Crystal record: Na2CoRe2O8 (P-1)

The starting structure is that of Li2CuW2O8 (P-1), with Cu replaced by Co, Li replaced by Na, and W replaced by Re.

Method
VASP relaxed the atoms and the lattice in PBE+U, with PBE PAW potentials (O, Na_pv, Co, Re), a 520 eV cutoff, Gaussian smearing of 0.05 eV, U = 3.32 eV on Co d and 5×5×4 k-points along the computed cell's own vectors. r2SCAN was run once at that geometry, with no U, from the same starting spins. The spins are collinear and spin–orbit coupling is left out, so no moment has an orbital part. An atom's moment is the part within a sphere round it, so the atoms' moments needn't add up to the cell's. In a test, such moments on V to Ni lay typically 0.2 to 0.4 μB from measured ordered moments. In a test, a search of spin orders like the one below ended with antiparallel spins for three in four known antiferromagnets, and with parallel ones for seven in eight ferromagnets.

Computing times, on virtual CPUs of a shared Intel Xeon server
Method | k-points | Work | Runs | Total CPU time
PBE+U (VASP) | 5×5×4 | 1 cell of 13 atoms, relaxed | 9 | 15 h
r2SCAN (VASP) | 5×5×4 | 1 cell of 13 atoms, fixed geometry | 1 | 58 min
A total includes any relaxation, mostly from another method's geometry, and further runs for band edges, spin states, other properties or references, whose cells and meshes can differ.

The atoms moved far, or the cell changed much in shape, as it relaxed. So its bonds may not be those of the starting structure. The PBE+U formation energy is against the pure elements, each relaxed by the same method but with no U on Co. It includes the fitted corrections of Wang et al. (2021) that the Materials Project uses: −0.687 eV for each O and −1.638 eV for each Co. In a test on known compounds, such values lay typically 0.05 eV per atom from measured enthalpies, and over 0.18 in one case of ten. It doesn't show whether the crystal is stable against other compounds.

Structure
The crystal is triclinic, P-1 (No. 2), with a = 4.988 Å, b = 6.171 Å, c = 6.637 Å, α = 99.7°, β = 109.6°, γ = 112.6°. These and the sites are of the conventional cell, and the computed one has 13 atoms.

Element | Site | Position | Spin moment in PBE+U (μB) | Spin moment in r2SCAN (μB)
O | 2i | 0.6772, 0.3687, 0.0971 | −0.03 | 0.10
O | 2i | 0.3834, 0.5537, 0.3258 | 0.01 | 0.00
O | 2i | 0.0312, 0.7143, 0.5149 | −0.05 | 0.01
O | 2i | 0.2914, 0.0487, 0.2472 | 0.01 | −0.01
Na | 2i | 0.2241, 0.1241, 0.7569 | 0.00 | 0.00
Co | 1c | 0, 1/2, 0 | 2.52 | 2.25
Re | 2i | 0.6163, 0.3530, 0.3596 | −0.66 | 0.24

Results
Property | Method and value
Net spin moment of the 13-atom cell | PBE+U gives 1.00 μB, r2SCAN gives 3.01 μB
Formation energy | PBE+U gives −1.913 eV/atom
Volume | PBE+U gives 12.85 Å³ per atom

In PBE+U the state given has antiparallel spins that don't cancel, and a gap at the computed k-points. Its spins started with sizes of 4 μB on Co and 1 μB on Re. The crystal was first relaxed from a start with parallel spins, and two other patterns of signs were then tried at that geometry. The first state is the one given. The nearest other had antiparallel spins that cancel, and lay 28 meV per atom of Co or Re above it. An order that wasn't tried may lie lower. The relaxation kept the symmetry of the atoms and their starting spins. Any distortions of under 0.02 Å were then averaged out. r2SCAN reached another spin state than PBE+U did.